Relaxed structures: Ga3PAs2

In Ga3PAs2, every As atom was replaced by Sb or Bi. Each began in the structure of Ga3PAs2, and the atoms and the lattice relaxed within its symmetry.

Ga3PAs2 (P3m1), relaxed in r2SCAN (our DFT code):
{"group": "P3m1", "cell": {"a": 3.955, "c": 9.693}, "sites": [["As", "1a", 0, 0, 0.247], ["As", "1c", "2/3", "1/3", 0.5861], ["Ga", "1a", 0, 0, 0.9938], ["Ga", "1b", "1/3", "2/3", 0.6729], ["Ga", "1c", "2/3", "1/3", 0.3335], ["P", "1b", "1/3", "2/3", 0.9167]]}

Ga3PAs2 (P3m1), relaxed in GAM (VASP):
{"group": "P3m1", "cell": {"a": 4.042, "c": 9.912}, "sites": [["As", "1a", 0, 0, 0.2458], ["As", "1c", "2/3", "1/3", 0.5872], ["Ga", "1a", 0, 0, 0.9917], ["Ga", "1b", "1/3", "2/3", 0.6755], ["Ga", "1c", "2/3", "1/3", 0.3333], ["P", "1b", "1/3", "2/3", 0.9165]]}

Ga3PSb2 (P3m1), relaxed in r2SCAN (our DFT code):
{"group": "P3m1", "cell": {"a": 4.183, "c": 10.256}, "sites": [["Ga", "1a", 0, 0, 0.9822], ["Ga", "1b", "1/3", "2/3", 0.6852], ["Ga", "1c", "2/3", "1/3", 0.3344], ["P", "1b", "1/3", "2/3", 0.9154], ["Sb", "1a", 0, 0, 0.2413], ["Sb", "1c", "2/3", "1/3", 0.5914]]}

Ga3PSb2 (P3m1), relaxed in GAM (VASP):
{"group": "P3m1", "cell": {"a": 4.285, "c": 10.501}, "sites": [["Ga", "1a", 0, 0, 0.9813], ["Ga", "1b", "1/3", "2/3", 0.6861], ["Ga", "1c", "2/3", "1/3", 0.3346], ["P", "1b", "1/3", "2/3", 0.9141], ["Sb", "1a", 0, 0, 0.2414], ["Sb", "1c", "2/3", "1/3", 0.5925]]}

Ga3PBi2 (P3m1), relaxed in PBEsol (our DFT code):
{"group": "P3m1", "cell": {"a": 4.261, "c": 10.536}, "sites": [["Bi", "1a", 0, 0, 0.2362], ["Bi", "1c", "2/3", "1/3", 0.5927], ["Ga", "1a", 0, 0, 0.9744], ["Ga", "1b", "1/3", "2/3", 0.694], ["Ga", "1c", "2/3", "1/3", 0.3353], ["P", "1b", "1/3", "2/3", 0.9173]]}

Ga3PBi2 (P3m1), relaxed in GAM (VASP):
{"group": "P3m1", "cell": {"a": 4.426, "c": 10.944}, "sites": [["Bi", "1a", 0, 0, 0.2363], ["Bi", "1c", "2/3", "1/3", 0.5941], ["Ga", "1a", 0, 0, 0.973], ["Ga", "1b", "1/3", "2/3", 0.6972], ["Ga", "1c", "2/3", "1/3", 0.3347], ["P", "1b", "1/3", "2/3", 0.9147]]}

Ga3PSb2 (P3m1), held on the lattice of Ga3PAs2, relaxed in r2SCAN (our DFT code):
{"group": "P3m1", "cell": {"a": 3.956, "c": 9.689}, "sites": [["Ga", "1a", 0, 0, 0.9796], ["Ga", "1b", "1/3", "2/3", 0.6872], ["Ga", "1c", "2/3", "1/3", 0.3345], ["P", "1b", "1/3", "2/3", 0.9194], ["Sb", "1a", 0, 0, 0.2387], ["Sb", "1c", "2/3", "1/3", 0.5906]]}

Ga3PSb2 (P3m1), held on the lattice of Ga3PAs2, relaxed in PBEsol (our DFT code):
{"group": "P3m1", "cell": {"a": 3.949, "c": 9.672}, "sites": [["Ga", "1a", 0, 0, 0.9786], ["Ga", "1b", "1/3", "2/3", 0.688], ["Ga", "1c", "2/3", "1/3", 0.3345], ["P", "1b", "1/3", "2/3", 0.9205], ["Sb", "1a", 0, 0, 0.2378], ["Sb", "1c", "2/3", "1/3", 0.5906]]}

Ga3PSb2 (P3m1), held on the lattice of Ga3PAs2, relaxed in GAM (VASP):
{"group": "P3m1", "cell": {"a": 4.042, "c": 9.908}, "sites": [["Ga", "1a", 0, 0, 0.9794], ["Ga", "1b", "1/3", "2/3", 0.6883], ["Ga", "1c", "2/3", "1/3", 0.3342], ["P", "1b", "1/3", "2/3", 0.9187], ["Sb", "1a", 0, 0, 0.2385], ["Sb", "1c", "2/3", "1/3", 0.591]]}
